Relaxed structures: In4GaAlSb6

A uniaxial stress strained In4GaAlSb6 along [100]. Positive strain is tensile. Indices refer to the conventional cell of the ordered crystal (Cm). The atoms and the rest of the lattice relaxed, so that the only stress is the imposed one.

In4GaAlSb6 (Cm), +1% uniaxial strain along [100], relaxed in PBEsol (VASP):
{"group": "Cm", "cell": {"a": 19.859, "b": 4.509, "c": 9.036, "beta": 103.37}, "sites": [["Al", "2a", 0.166, 0.5, 0.8288], ["Ga", "2a", 0.0008, 0, 0.504], ["In", "2a", 0.0028, 0, 0.9963], ["In", "2a", 0.1641, 0.5, 0.336], ["In", "2a", 0.3331, 0, 0.1686], ["In", "2a", 0.3341, 0, 0.6649], ["Sb", "2a", 0.0784, 0, 0.2999], ["Sb", "2a", 0.0872, 0, 0.7824], ["Sb", "2a", 0.2448, 0.5, 0.1161], ["Sb", "2a", 0.2481, 0.5, 0.6314], ["Sb", "2a", 0.4175, 0, 0.9585], ["Sb", "2a", 0.4231, 0, 0.463]]}

In4GaAlSb6 (Cm), +2% uniaxial strain along [100], relaxed in PBEsol (VASP):
{"group": "Cm", "cell": {"a": 20.056, "b": 4.493, "c": 9.01, "beta": 103.41}, "sites": [["Al", "2a", 0.334, 0, 0.1713], ["Ga", "2a", 0.4991, 0.5, 0.4961], ["In", "2a", 0.1659, 0.5, 0.3354], ["In", "2a", 0.1669, 0.5, 0.8317], ["In", "2a", 0.3359, 0, 0.6641], ["In", "2a", 0.4973, 0.5, 0.004], ["Sb", "2a", 0.0769, 0.5, 0.5368], ["Sb", "2a", 0.0826, 0.5, 0.0415], ["Sb", "2a", 0.2519, 0, 0.3684], ["Sb", "2a", 0.2551, 0, 0.8836], ["Sb", "2a", 0.4128, 0.5, 0.2173], ["Sb", "2a", 0.4216, 0.5, 0.6999]]}

In4GaAlSb6 (Cm), +3% uniaxial strain along [100], relaxed in PBEsol (VASP):
{"group": "Cm", "cell": {"a": 20.252, "b": 4.479, "c": 8.984, "beta": 103.45}, "sites": [["Al", "2a", 0.3339, 0, 0.1714], ["Ga", "2a", 0.4991, 0.5, 0.4962], ["In", "2a", 0.1659, 0.5, 0.3357], ["In", "2a", 0.1668, 0.5, 0.832], ["In", "2a", 0.3359, 0, 0.6643], ["In", "2a", 0.4973, 0.5, 0.0042], ["Sb", "2a", 0.0769, 0.5, 0.5366], ["Sb", "2a", 0.0826, 0.5, 0.0414], ["Sb", "2a", 0.252, 0, 0.3682], ["Sb", "2a", 0.2551, 0, 0.8832], ["Sb", "2a", 0.4128, 0.5, 0.217], ["Sb", "2a", 0.4216, 0.5, 0.6998]]}

In4GaAlSb6 (Cm), +3% uniaxial strain along [100], other dimensions held, relaxed in PBEsol (VASP):
{"group": "Cm", "cell": {"a": 20.252, "b": 4.525, "c": 9.078, "beta": 103.75}, "sites": [["Al", "2a", 0.3339, 0, 0.1715], ["Ga", "2a", 0.4991, 0.5, 0.4965], ["In", "2a", 0.1659, 0.5, 0.3356], ["In", "2a", 0.1669, 0.5, 0.8326], ["In", "2a", 0.3359, 0, 0.6644], ["In", "2a", 0.4974, 0.5, 0.0041], ["Sb", "2a", 0.0771, 0.5, 0.5367], ["Sb", "2a", 0.0825, 0.5, 0.0413], ["Sb", "2a", 0.2519, 0, 0.368], ["Sb", "2a", 0.2551, 0, 0.8832], ["Sb", "2a", 0.4129, 0.5, 0.2167], ["Sb", "2a", 0.4215, 0.5, 0.6996]]}
